Relaxed structures: Ca2AgGe

Films of Ca2AgGe with (010) faces were cut to different thicknesses. Each has the bulk's composition, and bare surfaces. Indices refer to the conventional cell of the ordered crystal (Amm2). The in-plane lattice was held at the bulk's, and all atoms relaxed.

The (010) surface of Ca2AgGe (Amm2), 3.9 Å film, relaxed in PBEsol (VASP):
8
Lattice="11.2037 0 0 0 4.5693 0 0 0 14.9371" pbc="T T F"
Ca 7.628 0 6.052
Ca 3.449 2.285 6.425
Ag 10.668 0 7.273
Ge 6.264 2.285 7.305
Ge 0.662 2.285 7.632
Ag 5.066 0 7.664
Ca 9.051 2.285 8.512
Ca 2.026 0 8.885

The (010) surface of Ca2AgGe (Amm2), 5.8 Å film, relaxed in PBEsol (VASP):
12
Lattice="11.2037 0 0 0 4.5693 0 0 0 16.8742" pbc="T T F"
Ca 7.241 0 6.577
Ca 3.875 2.285 6.596
Ag 10.59 0 6.716
Ge 0.684 2.285 7.003
Ca 1.817 0 8.437
Ag 4.835 0 8.437
Ge 6.429 2.285 8.437
Ca 9.359 2.285 8.437
Ge 0.684 2.285 9.871
Ag 10.59 0 10.158
Ca 7.241 0 10.297
Ca 3.875 2.285 10.278

The (010) surface of Ca2AgGe (Amm2), 7.7 Å film, relaxed in PBEsol (VASP):
16
Lattice="11.2037 0 0 0 4.5693 0 0 0 18.8113" pbc="T T F"
Ag 10.738 0 6.407
Ca 7.613 0 6.469
Ge 0.539 2.285 6.536
Ca 3.596 2.285 6.491
Ge 6.421 2.285 7.911
Ag 4.791 0 8.046
Ca 1.454 0 8.632
Ca 9.663 2.285 8.663
Ca 4.061 2.285 10.149
Ca 7.056 0 10.179
Ag 10.393 0 10.765
Ge 0.819 2.285 10.901
Ca 2.012 0 12.342
Ge 6.141 2.285 12.276
Ca 9.198 2.285 12.32
Ag 5.136 0 12.404
